Orthorhombic Pr2Fe4Ge5 from first principles

The starting structure is that of Cr4Zr2Si5 (Ibam), with Zr replaced by Pr, Cr replaced by Fe, and Si replaced by Ge.

VASP relaxed the atoms and the lattice in PBE, with PBE PAW potentials (Fe_pv, Ge_d, Pr_3), a 520 eV cutoff, Gaussian smearing of 0.1 eV and 5×5×5 k-points along the computed cell's own vectors. The spins are collinear and spin–orbit coupling is left out, so no moment has an orbital part. An atom's moment is the part within a sphere round it, so the atoms' moments needn't add up to the cell's. In a test, such moments on V to Ni lay typically 0.2 to 0.4 μB from measured ordered moments. In a test, a search of spin orders like the one below ended with antiparallel spins for three in four known antiferromagnets, and with parallel ones for seven in eight ferromagnets.

Computing times, on virtual CPUs of a shared server
Method | k-points | Work | Runs | Total CPU time
PBE (VASP) | 5×5×5 | 1 cell of 22 atoms, relaxed | 4 | 13 h
A total includes any relaxation, mostly from another method's geometry, and further runs for band edges, spin states, other properties or references, whose cells and meshes can differ.

A machine-learned potential finds that the relaxed structure, once disturbed, distorts and gains about 70 meV per atom or more. The 4f electrons of Pr are frozen in the core, as in Pr³⁺, so no computed moment includes theirs. By Hund's rules the free ion has 3.2 μB, from spin and orbit together, and a crystal's field can lower that. The PBE formation energy is against the pure elements, each relaxed by the same method, and has no fitted corrections. In a test on known compounds, such values lay typically 0.05 eV per atom from measured enthalpies, and over 0.18 in one case of ten. It doesn't show whether the crystal is stable against other compounds.

Net spin moment of the 22-atom cell, without the 4f electrons of Pr: PBE gives 17.42 μB
Formation energy: PBE gives −0.178 eV/atom
Volume: PBE gives 17.52 Å³ per atom

In PBE the state given has parallel spins, and no gap or one of under 0.1 eV. Its spins started with sizes of 3 μB on Fe. The crystal was first relaxed from a start with parallel spins, and two other patterns of signs were then tried at that geometry. The first state is the one given. The nearest other had antiparallel spins that don't cancel, with a net moment of 8.34 μB for this cell, and lay 30 meV per atom of Fe above it. An order that wasn't tried may lie lower. The relaxation kept the symmetry of the atoms and their starting spins. Any distortions of under 0.02 Å were then averaged out.

The crystal is orthorhombic (Ibam). Its 22-atom cell in extended XYZ format, in Å:
22
Lattice="0 0 5.4972 8.1079 0 0 -4.0539 8.647 2.7486" pbc="T T T"
Fe 4.054 3.217 4.123
Fe 0 5.43 6.871
Fe 2.02 0.861 2.749
Fe 2.034 7.786 5.497
Fe -2.034 7.786 2.749
Fe 6.088 0.861 5.497
Fe 0 5.43 4.123
Fe 4.054 3.217 1.374
Ge 0 0 1.374
Ge 0 0 4.123
Ge 1.924 3.357 2.749
Ge 2.13 5.29 5.497
Ge 0.537 7.506 2.749
Ge 3.517 1.141 5.497
Ge 4.591 1.141 2.749
Ge -0.537 7.506 5.497
Ge 6.184 3.357 5.497
Ge -2.13 5.29 2.749
Pr 3.041 6.102 2.749
Pr 1.013 2.545 5.497
Pr -1.013 2.545 2.749
Pr 5.067 6.102 5.497

Spin moments in μB, without the 4f electrons of Pr, in the same order of atoms:
PBE: 2.40 2.40 2.20 2.20 2.20 2.20 2.40 2.40 −0.05 −0.05 −0.04 −0.04 −0.05 −0.05 −0.05 −0.05 −0.04 −0.04 −0.02 −0.02 −0.02 −0.02